Relaxed structures: GaVO4

In GaVO4, every Ga atom was replaced by Al or In. Each began in the structure of GaVO4, and the atoms and the lattice relaxed within its symmetry.

InVO4 (I-4m2), unstable to distortion according to a learned potential, relaxed in PBE (VASP):
{"group": "I-4m2", "cell": {"a": 3.701, "c": 11.484}, "sites": [["In", "2d", 0, 0.5, 0.75], ["O", "4e", 0, 0, 0.1689], ["O", "4f", 0, 0.5, 0.5194], ["V", "2a", 0, 0, 0]]}

AlVO4 (I-4m2), held on the lattice of GaVO4, relaxed in PBE (VASP):
{"group": "I-4m2", "cell": {"a": 3.677, "c": 10.048}, "sites": [["Al", "2d", 0, 0.5, 0.75], ["O", "4e", 0, 0, 0.1943], ["O", "4f", 0, 0.5, 0.5431], ["V", "2a", 0, 0, 0]]}
